Relaxed structures: SnGe

In SnGe, one Ge atom in 18 was replaced by P or Sb. All runs used one cell of 36 atoms, in which the atoms and the lattice relaxed.

SnGe (P-3m1), relaxed in r2SCAN:
{"group": "P-3m1", "cell": {"a": 4.306, "c": 7.223}, "sites": [["Ge", "2d", "1/3", "2/3", 0.9498], ["Sn", "2d", "1/3", "2/3", 0.5818]]}

P substituting for Ge in SnGe (P-3m1), 1 in 18, relaxed in r2SCAN:
{"group": "R3m", "cell": {"a": 12.979, "c": 21.482}, "sites": [["Ge", "3a", 0, 0, 0.2055], ["Ge", "3a", 0, 0, 0.5405], ["Ge", "9b", 0.2198, 0.1099, 0.9024], ["Ge", "9b", 0.2212, 0.1106, 0.2383], ["Ge", "9b", 0.2213, 0.1107, 0.5736], ["Ge", "18c", 0.0005, 0.3326, 0.2059], ["P", "3a", 0, 0, 0.8729], ["Sn", "3a", 0, 0, 0.082], ["Sn", "3a", 0, 0, 0.417], ["Sn", "3a", 0, 0, 0.7522], ["Sn", "9b", 0.2207, 0.1103, 0.0265], ["Sn", "9b", 0.2209, 0.1105, 0.3617], ["Sn", "9b", 0.2218, 0.4435, 0.3645], ["Sn", "18c", 0.0008, 0.3314, 0.0823]]}

P substituting for Ge in SnGe (P-3m1), 1 in 18, relaxed in PBEsol:
{"group": "R3m", "cell": {"a": 12.896, "c": 21.458}, "sites": [["Ge", "3a", 0, 0, 0.2055], ["Ge", "3a", 0, 0, 0.5415], ["Ge", "9b", 0.2194, 0.1097, 0.9011], ["Ge", "9b", 0.221, 0.1105, 0.2377], ["Ge", "9b", 0.2212, 0.1106, 0.5739], ["Ge", "18c", 0.0007, 0.335, 0.8731], ["P", "3a", 0, 0, 0.8732], ["Sn", "3a", 0, 0, 0.0822], ["Sn", "3a", 0, 0, 0.4184], ["Sn", "3a", 0, 0, 0.753], ["Sn", "9b", 0.2203, 0.1101, 0.3608], ["Sn", "9b", 0.2207, 0.1103, 0.025], ["Sn", "9b", 0.2215, 0.4429, 0.3645], ["Sn", "18c", 0.0012, 0.3308, 0.083]]}

Sb substituting for Ge in SnGe (P-3m1), 1 in 18, relaxed in r2SCAN:
{"group": "R3m", "cell": {"a": 13.053, "c": 21.612}, "sites": [["Ge", "3a", 0, 0, 0.205], ["Ge", "3a", 0, 0, 0.5392], ["Ge", "9b", 0.2145, 0.4289, 0.5739], ["Ge", "9b", 0.2211, 0.1105, 0.2391], ["Ge", "9b", 0.2222, 0.4444, 0.2389], ["Ge", "18c", 0.0011, 0.3372, 0.8721], ["Sb", "3a", 0, 0, 0.8723], ["Sn", "3a", 0, 0, 0.0812], ["Sn", "3a", 0, 0, 0.4158], ["Sn", "3a", 0, 0, 0.7409], ["Sn", "9b", 0.2199, 0.4398, 0.362], ["Sn", "9b", 0.2214, 0.1107, 0.3624], ["Sn", "9b", 0.2216, 0.4432, 0.6968], ["Sn", "18c", 0.0012, 0.3337, 0.0824]]}

Sb substituting for Ge in SnGe (P-3m1), 1 in 18, relaxed in PBEsol:
{"group": "R3m", "cell": {"a": 12.982, "c": 21.564}, "sites": [["Ge", "3a", 0, 0, 0.2051], ["Ge", "3a", 0, 0, 0.5401], ["Ge", "9b", 0.2143, 0.4286, 0.5728], ["Ge", "9b", 0.2207, 0.1104, 0.2383], ["Ge", "9b", 0.2221, 0.111, 0.5719], ["Ge", "18c", 0.0013, 0.3377, 0.8728], ["Sb", "3a", 0, 0, 0.8733], ["Sn", "3a", 0, 0, 0.0815], ["Sn", "3a", 0, 0, 0.417], ["Sn", "3a", 0, 0, 0.7421], ["Sn", "9b", 0.2197, 0.4395, 0.3616], ["Sn", "9b", 0.2211, 0.1105, 0.3614], ["Sn", "9b", 0.2215, 0.443, 0.6956], ["Sn", "18c", 0.0015, 0.3335, 0.0832]]}
